Relaxed structures: HfZrTi6N8

Shear strain was applied to HfZrTi6N8 between [100] and [010]. The strain is the decrease of the right angle between them, in hundredths of a radian. Indices refer to the conventional cell of the ordered crystal (Fmmm). Only the atoms relaxed in the strained cells.

HfZrTi6N8 (Fmmm), +1.5% shear strain between [100] and [010], relaxed in r2SCAN (VASP):
{"group": "C2/m", "cell": {"a": 6.132, "b": 12.248, "c": 5.272, "beta": 124.7}, "sites": [["Hf", "2c", 0, 0, 0.5], ["N", "4e", 0.25, 0.25, 0], ["N", "4i", 0.2474, 0, 0.9951], ["N", "8j", 0.2469, 0.1294, 0.4998], ["Ti", "4g", 0, 0.131, 0], ["Ti", "4g", 0, 0.3691, 0], ["Ti", "4h", 0, 0.2502, 0.5], ["Zr", "2d", 0, 0.5, 0.5]]}

HfZrTi6N8 (Fmmm), +1.5% shear strain between [100] and [010], relaxed in PBEsol (VASP):
{"group": "C2/m", "cell": {"a": 6.082, "b": 12.156, "c": 5.234, "beta": 124.66}, "sites": [["Hf", "2c", 0, 0, 0.5], ["N", "4e", 0.25, 0.25, 0], ["N", "4i", 0.2478, 0, 0.9958], ["N", "8j", 0.2473, 0.1302, 0.4999], ["Ti", "4g", 0, 0.1303, 0], ["Ti", "4g", 0, 0.3697, 0], ["Ti", "4h", 0, 0.2503, 0.5], ["Zr", "2d", 0, 0.5, 0.5]]}

HfZrTi6N8 (Fmmm), +3% shear strain between [100] and [010], relaxed in r2SCAN (VASP):
{"group": "C2/m", "cell": {"a": 6.133, "b": 12.248, "c": 5.234, "beta": 124.13}, "sites": [["Hf", "2c", 0, 0, 0.5], ["N", "4e", 0.25, 0.25, 0], ["N", "4i", 0.2472, 0, 0.9951], ["N", "8j", 0.2468, 0.1294, 0.4996], ["Ti", "4g", 0, 0.1311, 0], ["Ti", "4g", 0, 0.3691, 0], ["Ti", "4h", 0, 0.2502, 0.5], ["Zr", "2d", 0, 0.5, 0.5]]}

HfZrTi6N8 (Fmmm), +3% shear strain between [100] and [010], relaxed in PBEsol (VASP):
{"group": "C2/m", "cell": {"a": 6.083, "b": 12.156, "c": 5.197, "beta": 124.09}, "sites": [["Hf", "2c", 0, 0, 0.5], ["N", "4e", 0.25, 0.25, 0], ["N", "4i", 0.2477, 0, 0.9958], ["N", "8j", 0.2472, 0.1302, 0.4997], ["Ti", "4g", 0, 0.1304, 0], ["Ti", "4g", 0, 0.3697, 0], ["Ti", "4h", 0, 0.2503, 0.5], ["Zr", "2d", 0, 0.5, 0.5]]}

HfZrTi6N8 (Fmmm), +4.5% shear strain between [100] and [010], relaxed in r2SCAN (VASP):
{"group": "C2/m", "cell": {"a": 6.134, "b": 12.248, "c": 5.197, "beta": 123.55}, "sites": [["Hf", "2c", 0, 0, 0.5], ["N", "4e", 0.25, 0.25, 0], ["N", "4i", 0.2471, 0, 0.9951], ["N", "8j", 0.2467, 0.1294, 0.4994], ["Ti", "4g", 0, 0.1312, 0], ["Ti", "4g", 0, 0.3691, 0], ["Ti", "4h", 0, 0.2502, 0.5], ["Zr", "2d", 0, 0.5, 0.5]]}

HfZrTi6N8 (Fmmm), +4.5% shear strain between [100] and [010], relaxed in PBEsol (VASP):
{"group": "C2/m", "cell": {"a": 6.084, "b": 12.156, "c": 5.159, "beta": 123.51}, "sites": [["Hf", "2c", 0, 0, 0.5], ["N", "4e", 0.25, 0.25, 0], ["N", "4i", 0.2475, 0, 0.9959], ["N", "8j", 0.2471, 0.1301, 0.4996], ["Ti", "4g", 0, 0.1305, 0], ["Ti", "4g", 0, 0.3697, 0], ["Ti", "4h", 0, 0.2503, 0.5], ["Zr", "2d", 0, 0.5, 0.5]]}
